Computed properties of Au2Ag8InSn (Cm)

This crystal was built from AuAg4Sn (Amm2) by replacing 50% of the Sn by In in an ordered pattern.

The geometry is from PBEsol (420 eV cutoff) under symmetry constraints. Values from the hybrid HSE06, the machine-learned potential PET-OMat-S and r2SCAN follow a separate relaxation.

Computing times, on virtual CPUs of a shared AMD EPYC server
Method | k-points | One run
PBEsol | 7×7×5 | 2.6 min on 1 CPU
r2SCAN | 7×7×5 | 1.9 min on 2 CPUs
HSE06 | 7×7×5 | 3.4 min on 16 CPUs
PET-OMat-S | n/a | under 1 s on 1 CPU
One run is the wall time to compute the 12-atom cell from scratch, at fixed geometry with those k-points, plus any analysis of its bands, orbitals and charges, which differs between methods.

HSE06 tends to make a metal's bands too wide and its moments too large, so a GGA is often nearer to measurement. The density of states is a broadened average over interpolated bands, and can be 20% or more from the value at the Fermi level itself.

Property | PBEsol | HSE06 | PET-OMat-S | r2SCAN
Formation energy (eV/atom) | −0.034 | −0.032 | −0.032 | −0.015
Volume per atom (Å³) | 17.62 | 18.53 | 18.88 | 18.27
Bulk modulus (GPa) | 112 | n/a | 80 | 98
Density of states within 0.4 eV of E_F (states/eV per atom) | 0.27 | 0.24 | n/a | 0.26
Shear modulus (GPa) | 29 | n/a | 20 | 24
Debye temperature from elasticity (K) | 205 | n/a | 170 | 185

It has no band gap in PBEsol. It has none in HSE06 either.

At 0 K, PBEsol finds no imaginary vibration at the zone centre.

{"space_group": "Cm (No. 8)", "abc_angstrom": [6.076, 9.441, 7.523], "angles": [90, 101.45, 90], "sites": [["Ag", "4b", 0.2515, 0.25, 0.0039], ["Ag", "4b", 0.0866, 0.2512, 0.3443], ["Ag", "2a", 0.69, 0, 0.7676], ["Ag", "2a", 0.1922, 0, 0.7673], ["Ag", "2a", 0.8603, 0, 0.4437], ["Ag", "2a", 0.361, 0, 0.4432], ["In", "2a", 0.5266, 0, 0.1069], ["Sn", "2a", 0.0264, 0, 0.1066], ["Au", "4b", 0.418, 0.25, 0.6717]]}